Relaxed structures: MgLa2GeO6

In MgLa2GeO6, every La atom was replaced by Sc, Y or In. Each began in the structure of MgLa2GeO6, and the atoms and the lattice relaxed within its symmetry.

MgY2GeO6 (P4/mmm), held on the lattice of MgLa2GeO6, relaxed in PBEsol (VASP):
{"group": "P4/mmm", "cell": {"a": 3.868, "c": 7.666}, "sites": [["Ge", "1a", 0, 0, 0], ["Mg", "1b", 0, 0, 0.5], ["O", "2e", 0, 0.5, 0.5], ["O", "2f", 0, 0.5, 0], ["O", "2g", 0, 0, 0.2369], ["Y", "2h", 0.5, 0.5, 0.277]]}
